Relaxed structures: Li2TiF6

The amount of O in Li2TiF6 was varied, by putting it in place of one F atom (site 1 of 2) in cells of 36 and 18 atoms. In each cell the atoms and the lattice relaxed.

Li2TiF6 (P42/mnm), relaxed in HSE06 (VASP):
{"group": "P4_2/mnm", "cell": {"a": 4.652, "c": 8.946}, "sites": [["F", "4f", 0.2144, 0.7856, 0.5], ["F", "8j", 0.193, 0.807, 0.1533], ["Li", "4e", 0, 0, 0.3389], ["Ti", "2a", 0, 0, 0]]}

O substituting for F (site 1 of 2) in Li2TiF6 (P42/mnm), 4.17% O, spin-polarized, relaxed in HSE06 (VASP):
{"group": "Imm2", "cell": {"a": 6.58, "b": 17.889, "c": 6.614}, "sites": [["F", "2a", 0, 0, 0.2101], ["F", "2b", 0, 0.5, 0.2159], ["F", "2b", 0, 0.5, 0.7844], ["F", "4d", 0, 0.1737, 0.1925], ["F", "4d", 0, 0.1742, 0.8075], ["F", "4d", 0, 0.3269, 0.8078], ["F", "4d", 0, 0.3269, 0.1926], ["F", "8e", 0.1929, 0.4234, 0.4991], ["F", "8e", 0.1945, 0.0764, 0.4988], ["F", "8e", 0.2142, 0.2498, 0.5003], ["Li", "4d", 0, 0.0811, 0.0039], ["Li", "4d", 0, 0.1695, 0.5019], ["Li", "4d", 0, 0.3299, 0.4994], ["Li", "4d", 0, 0.4196, 0.001], ["O", "2a", 0, 0, 0.7874], ["Ti", "2a", 0, 0, 0.4951], ["Ti", "2b", 0, 0.5, 0.5009], ["Ti", "4d", 0, 0.2503, 0.0001]]}

O substituting for F (site 1 of 2) in Li2TiF6 (P42/mnm), 4.17% O, spin-polarized, relaxed in PBEsol (VASP):
{"group": "Imm2", "cell": {"a": 6.561, "b": 17.83, "c": 6.584}, "sites": [["F", "2a", 0, 0, 0.7906], ["F", "2b", 0, 0.5, 0.2154], ["F", "2b", 0, 0.5, 0.7871], ["F", "4d", 0, 0.1731, 0.8056], ["F", "4d", 0, 0.1737, 0.1935], ["F", "4d", 0, 0.3273, 0.8057], ["F", "4d", 0, 0.3274, 0.1934], ["F", "8e", 0.1944, 0.423, 0.5024], ["F", "8e", 0.196, 0.077, 0.5], ["F", "8e", 0.2129, 0.2498, 0.4994], ["Li", "4d", 0, 0.0812, 0.9956], ["Li", "4d", 0, 0.169, 0.4979], ["Li", "4d", 0, 0.3303, 0.5004], ["Li", "4d", 0, 0.4191, 0.0004], ["O", "2a", 0, 0, 0.2122], ["Ti", "2a", 0, 0, 0.5025], ["Ti", "2b", 0, 0.5, 0.5008], ["Ti", "4d", 0, 0.2503, 0.9996]]}

O substituting for F (site 1 of 2) in Li2TiF6 (P42/mnm), 4.17% O, spin-polarized, relaxed in r2SCAN (VASP):
{"group": "Imm2", "cell": {"a": 6.52, "b": 17.706, "c": 6.553}, "sites": [["F", "2a", 0, 0, 0.7914], ["F", "2b", 0, 0.5, 0.2132], ["F", "2b", 0, 0.5, 0.7884], ["F", "4d", 0, 0.1725, 0.8052], ["F", "4d", 0, 0.173, 0.195], ["F", "4d", 0, 0.3281, 0.8055], ["F", "4d", 0, 0.3282, 0.1953], ["F", "8e", 0.1954, 0.4221, 0.5017], ["F", "8e", 0.1968, 0.0778, 0.5006], ["F", "8e", 0.2109, 0.2497, 0.5002], ["Li", "4d", 0, 0.0817, 0.991], ["Li", "4d", 0, 0.1687, 0.4985], ["Li", "4d", 0, 0.3304, 0.5015], ["Li", "4d", 0, 0.4189, 0.0006], ["O", "2a", 0, 0, 0.2082], ["Ti", "2a", 0, 0, 0.5023], ["Ti", "2b", 0, 0.5, 0.5002], ["Ti", "4d", 0, 0.2504, 0.0006]]}

O substituting for F (site 1 of 2) in Li2TiF6 (P42/mnm), 8.33% O, spin-polarized, relaxed in HSE06 (VASP):
18
Lattice="4.6813 -0.0235 0 -0.0235 4.6813 0 0 0 8.9482" pbc="T T T"
Ti 4.673 -0.015 0
F 1.322 1.34 0
F 3.318 3.336 0
F 3.773 0.885 1.37
Li 2.314 2.344 1.434
F 0.873 3.785 1.36
Li 4.673 -0.016 3.022
F 1.437 1.412 3.108
F 3.246 3.221 3.108
F 3.691 0.967 4.474
Ti 2.355 2.303 4.474
O 0.987 3.671 4.474
F 1.437 1.412 5.84
F 3.246 3.221 5.84
Li 4.673 -0.016 5.926
Li 2.314 2.344 7.514
F 3.773 0.885 7.579
F 0.873 3.785 7.588

O substituting for F (site 1 of 2) in Li2TiF6 (P42/mnm), 8.33% O, spin-polarized, relaxed in PBEsol (VASP):
18
Lattice="4.6581 -0.0147 0 -0.0147 4.6581 0 0 0 8.921" pbc="T T T"
Ti 4.654 -0.01 0
F 1.327 1.339 0
F 3.304 3.317 0
F 3.749 0.894 1.373
Li 2.314 2.329 1.436
F 0.886 3.757 1.366
Li 4.641 0.003 3.013
F 1.422 1.401 3.089
F 3.243 3.221 3.089
F 3.681 0.962 4.461
Ti 2.338 2.306 4.461
O 0.986 3.657 4.461
F 1.422 1.401 5.832
F 3.243 3.221 5.832
Li 4.641 0.003 5.908
F 3.749 0.894 7.548
Li 2.314 2.329 7.485
F 0.886 3.757 7.555

O substituting for F (site 1 of 2) in Li2TiF6 (P42/mnm), 8.33% O, spin-polarized, relaxed in r2SCAN (VASP):
18
Lattice="4.6373 -0.0212 0 -0.0212 4.6373 0 0 0 8.8641" pbc="T T T"
Ti 4.625 -0.009 0
F 1.323 1.345 0
F 3.271 3.293 0
F 3.724 0.892 1.378
Li 2.286 2.33 1.428
F 0.876 3.74 1.367
Li 4.63 -0.014 2.981
F 1.416 1.384 3.056
F 3.232 3.2 3.056
F 3.676 0.94 4.432
Ti 2.336 2.28 4.432
O 0.972 3.644 4.432
F 1.416 1.384 5.808
F 3.232 3.2 5.808
Li 4.63 -0.014 5.883
Li 2.286 2.33 7.436
F 3.724 0.892 7.486
F 0.876 3.74 7.497
